Relaxed structures: Y2Si2O7

In Y2Si2O7, one Y atom in 6 was replaced by Ca, Ba or La. All runs used one cell of 33 atoms, in which the atoms and the lattice relaxed.

Y2Si2O7 (C2/m), relaxed in r2SCAN+D3(BJ)-ATM:
{"group": "C2/m", "cell": {"a": 6.875, "b": 8.965, "c": 4.723, "beta": 101.73}, "sites": [["O", "2c", 0, 0, 0.5], ["O", "4i", 0.1201, 0.5, 0.285], ["O", "8j", 0.2362, 0.1493, 0.223], ["Si", "4i", 0.2183, 0, 0.4133], ["Y", "4g", 0, 0.3061, 0]]}

Ca substituting for Y in Y2Si2O7 (C2/m), 1 in 6, spin-polarized, relaxed in r2SCAN:
{"group": "C2", "cell": {"a": 12.789, "b": 9.113, "c": 7.492, "beta": 95.12}, "sites": [["Ca", "2b", 0, 0.3666, 0.5], ["O", "2a", 0, 0.1672, 0], ["O", "4c", 0.0046, 0.8147, 0.2718], ["O", "4c", 0.0069, 0.5205, 0.2579], ["O", "4c", 0.0573, 0.1619, 0.683], ["O", "4c", 0.1139, 0.6728, 0.9887], ["O", "4c", 0.1597, 0.0201, 0.3954], ["O", "4c", 0.1623, 0.6574, 0.6575], ["O", "4c", 0.1662, 0.3142, 0.3882], ["O", "4c", 0.1716, 0.3156, 0.939], ["O", "4c", 0.1734, 0.0203, 0.946], ["O", "4c", 0.2289, 0.6664, 0.3414], ["Si", "4c", 0.0636, 0.6662, 0.7821], ["Si", "4c", 0.1059, 0.1666, 0.8912], ["Si", "4c", 0.2306, 0.1666, 0.4451], ["Y", "2b", 0, 0.9726, 0.5], ["Y", "4c", 0.1643, 0.4749, 0.1661], ["Y", "4c", 0.1676, 0.8587, 0.1687]]}

Ca substituting for Y in Y2Si2O7 (C2/m), 1 in 6, spin-polarized, relaxed in PBEsol:
{"group": "C2", "cell": {"a": 12.782, "b": 9.074, "c": 7.479, "beta": 94.95}, "sites": [["Ca", "2b", 0, 0.3644, 0.5], ["O", "2a", 0, 0.1679, 0], ["O", "4c", 0.0057, 0.8165, 0.2716], ["O", "4c", 0.008, 0.5192, 0.2587], ["O", "4c", 0.0584, 0.1616, 0.6785], ["O", "4c", 0.1129, 0.6723, 0.9905], ["O", "4c", 0.1601, 0.0185, 0.3953], ["O", "4c", 0.162, 0.6581, 0.6585], ["O", "4c", 0.1661, 0.3154, 0.3886], ["O", "4c", 0.1723, 0.3165, 0.9376], ["O", "4c", 0.1738, 0.0192, 0.945], ["O", "4c", 0.2272, 0.6662, 0.3399], ["Si", "4c", 0.0622, 0.6665, 0.7825], ["Si", "4c", 0.1053, 0.1665, 0.8879], ["Si", "4c", 0.2306, 0.1665, 0.4462], ["Y", "2b", 0, 0.9749, 0.5], ["Y", "4c", 0.1649, 0.4739, 0.1658], ["Y", "4c", 0.1675, 0.8595, 0.1685]]}

Ca substituting for Y in Y2Si2O7 (C2/m), 1 in 6, spin-polarized, relaxed in r2SCAN+D3(BJ)-ATM:
{"group": "C2", "cell": {"a": 12.764, "b": 9.088, "c": 7.482, "beta": 95.16}, "sites": [["Ca", "2b", 0, 0.3669, 0.5], ["O", "2a", 0, 0.1672, 0], ["O", "4c", 0.0045, 0.8149, 0.2712], ["O", "4c", 0.0067, 0.52, 0.2575], ["O", "4c", 0.0567, 0.1621, 0.6826], ["O", "4c", 0.1141, 0.6727, 0.9892], ["O", "4c", 0.1597, 0.0198, 0.3961], ["O", "4c", 0.1624, 0.6575, 0.6577], ["O", "4c", 0.1661, 0.3145, 0.3891], ["O", "4c", 0.1715, 0.3159, 0.9385], ["O", "4c", 0.1732, 0.02, 0.9453], ["O", "4c", 0.2287, 0.6664, 0.3409], ["Si", "4c", 0.0637, 0.6661, 0.7824], ["Si", "4c", 0.1058, 0.1666, 0.8907], ["Si", "4c", 0.2307, 0.1666, 0.4458], ["Y", "2b", 0, 0.9722, 0.5], ["Y", "4c", 0.1643, 0.4746, 0.1663], ["Y", "4c", 0.1676, 0.8591, 0.1688]]}

Ba substituting for Y in Y2Si2O7 (C2/m), 1 in 6, spin-polarized, relaxed in r2SCAN:
{"group": "C2", "cell": {"a": 12.775, "b": 9.206, "c": 7.632, "beta": 96.13}, "sites": [["Ba", "2b", 0, 0.3827, 0.5], ["O", "2a", 0, 0.185, 0], ["O", "4c", 0.0037, 0.8131, 0.2767], ["O", "4c", 0.0148, 0.5269, 0.2185], ["O", "4c", 0.0588, 0.1465, 0.6903], ["O", "4c", 0.1237, 0.686, 0.9821], ["O", "4c", 0.1482, 0.6251, 0.6474], ["O", "4c", 0.1599, 0.0241, 0.3941], ["O", "4c", 0.1707, 0.3199, 0.9222], ["O", "4c", 0.1722, 0.0282, 0.9657], ["O", "4c", 0.1903, 0.3113, 0.3625], ["O", "4c", 0.2254, 0.6654, 0.3475], ["Si", "4c", 0.062, 0.6667, 0.7878], ["Si", "4c", 0.1045, 0.1694, 0.8949], ["Si", "4c", 0.241, 0.1606, 0.4392], ["Y", "2b", 0, 0.9732, 0.5], ["Y", "4c", 0.168, 0.8591, 0.1778], ["Y", "4c", 0.1717, 0.4773, 0.15]]}

Ba substituting for Y in Y2Si2O7 (C2/m), 1 in 6, spin-polarized, relaxed in PBEsol:
{"group": "C2", "cell": {"a": 12.778, "b": 9.141, "c": 7.621, "beta": 95.99}, "sites": [["Ba", "2b", 0, 0.3822, 0.5], ["O", "2a", 0, 0.1873, 0], ["O", "4c", 0.0048, 0.8149, 0.2755], ["O", "4c", 0.0156, 0.5246, 0.2186], ["O", "4c", 0.0589, 0.1484, 0.6853], ["O", "4c", 0.1229, 0.6842, 0.9842], ["O", "4c", 0.1475, 0.6253, 0.6471], ["O", "4c", 0.1608, 0.0224, 0.3952], ["O", "4c", 0.1716, 0.0262, 0.9626], ["O", "4c", 0.1721, 0.3205, 0.9223], ["O", "4c", 0.1899, 0.3126, 0.3655], ["O", "4c", 0.2231, 0.6651, 0.3444], ["Si", "4c", 0.061, 0.6669, 0.7881], ["Si", "4c", 0.1034, 0.1695, 0.891], ["Si", "4c", 0.2417, 0.1605, 0.4424], ["Y", "2b", 0, 0.9759, 0.5], ["Y", "4c", 0.1678, 0.8598, 0.1776], ["Y", "4c", 0.173, 0.4761, 0.1509]]}

Ba substituting for Y in Y2Si2O7 (C2/m), 1 in 6, spin-polarized, relaxed in r2SCAN+D3(BJ)-ATM:
{"group": "C2", "cell": {"a": 12.743, "b": 9.185, "c": 7.621, "beta": 96.18}, "sites": [["Ba", "2b", 0, 0.383, 0.5], ["O", "2a", 0, 0.1857, 0], ["O", "4c", 0.0037, 0.813, 0.2765], ["O", "4c", 0.0146, 0.5263, 0.2178], ["O", "4c", 0.0586, 0.1466, 0.6898], ["O", "4c", 0.1242, 0.686, 0.9821], ["O", "4c", 0.148, 0.6245, 0.6468], ["O", "4c", 0.1598, 0.0239, 0.3945], ["O", "4c", 0.1707, 0.3205, 0.9214], ["O", "4c", 0.1721, 0.0283, 0.9656], ["O", "4c", 0.1905, 0.3115, 0.3627], ["O", "4c", 0.2254, 0.6654, 0.3469], ["Si", "4c", 0.0621, 0.6663, 0.7879], ["Si", "4c", 0.1044, 0.1698, 0.8945], ["Si", "4c", 0.2411, 0.1605, 0.4397], ["Y", "2b", 0, 0.9728, 0.5], ["Y", "4c", 0.1679, 0.8595, 0.1779], ["Y", "4c", 0.1719, 0.4771, 0.1498]]}

La substituting for Y in Y2Si2O7 (C2/m), 1 in 6, relaxed in r2SCAN:
{"group": "C2", "cell": {"a": 12.788, "b": 9.039, "c": 7.595, "beta": 95.97}, "sites": [["La", "2b", 0, 0.3749, 0.5], ["O", "2a", 0, 0.1834, 0], ["O", "4c", 0.0026, 0.8151, 0.2725], ["O", "4c", 0.0124, 0.5202, 0.2429], ["O", "4c", 0.0547, 0.1636, 0.6781], ["O", "4c", 0.118, 0.6752, 0.9858], ["O", "4c", 0.1544, 0.6355, 0.6511], ["O", "4c", 0.1621, 0.0174, 0.3999], ["O", "4c", 0.1683, 0.0236, 0.9462], ["O", "4c", 0.1717, 0.3204, 0.9252], ["O", "4c", 0.1761, 0.3116, 0.3802], ["O", "4c", 0.2221, 0.6665, 0.3424], ["Si", "4c", 0.0631, 0.6653, 0.7852], ["Si", "4c", 0.1007, 0.1715, 0.8852], ["Si", "4c", 0.2375, 0.1609, 0.4478], ["Y", "2b", 0, 0.9756, 0.5], ["Y", "4c", 0.1663, 0.8612, 0.1721], ["Y", "4c", 0.1719, 0.4751, 0.1571]]}

La substituting for Y in Y2Si2O7 (C2/m), 1 in 6, relaxed in PBEsol:
{"group": "C2", "cell": {"a": 12.775, "b": 9.011, "c": 7.57, "beta": 95.73}, "sites": [["La", "2b", 0, 0.3742, 0.5], ["O", "2a", 0, 0.1823, 0], ["O", "4c", 0.0035, 0.8165, 0.2722], ["O", "4c", 0.0127, 0.5189, 0.244], ["O", "4c", 0.0553, 0.1637, 0.6758], ["O", "4c", 0.1173, 0.6749, 0.9882], ["O", "4c", 0.1548, 0.6366, 0.651], ["O", "4c", 0.1613, 0.0164, 0.3999], ["O", "4c", 0.1692, 0.022, 0.9457], ["O", "4c", 0.1725, 0.3212, 0.9261], ["O", "4c", 0.1744, 0.3132, 0.3814], ["O", "4c", 0.2227, 0.6666, 0.34], ["Si", "4c", 0.0625, 0.6656, 0.7858], ["Si", "4c", 0.1015, 0.1711, 0.8844], ["Si", "4c", 0.2364, 0.1614, 0.4488], ["Y", "2b", 0, 0.9753, 0.5], ["Y", "4c", 0.1664, 0.8612, 0.1719], ["Y", "4c", 0.1716, 0.475, 0.1576]]}

La substituting for Y in Y2Si2O7 (C2/m), 1 in 6, relaxed in r2SCAN+D3(BJ)-ATM:
{"group": "C2", "cell": {"a": 12.755, "b": 9.011, "c": 7.589, "beta": 95.99}, "sites": [["La", "2b", 0, 0.3758, 0.5], ["O", "2a", 0, 0.1848, 0], ["O", "4c", 0.0025, 0.8152, 0.2722], ["O", "4c", 0.0125, 0.5196, 0.2418], ["O", "4c", 0.0544, 0.1638, 0.6777], ["O", "4c", 0.1186, 0.6753, 0.9857], ["O", "4c", 0.154, 0.6344, 0.6501], ["O", "4c", 0.1621, 0.0169, 0.4007], ["O", "4c", 0.1679, 0.0236, 0.9459], ["O", "4c", 0.1719, 0.3212, 0.9241], ["O", "4c", 0.1764, 0.3117, 0.3803], ["O", "4c", 0.222, 0.6664, 0.3419], ["Si", "4c", 0.0632, 0.665, 0.7854], ["Si", "4c", 0.1006, 0.172, 0.8847], ["Si", "4c", 0.2376, 0.1607, 0.4484], ["Y", "2b", 0, 0.9752, 0.5], ["Y", "4c", 0.1661, 0.8617, 0.1721], ["Y", "4c", 0.1721, 0.4746, 0.1568]]}
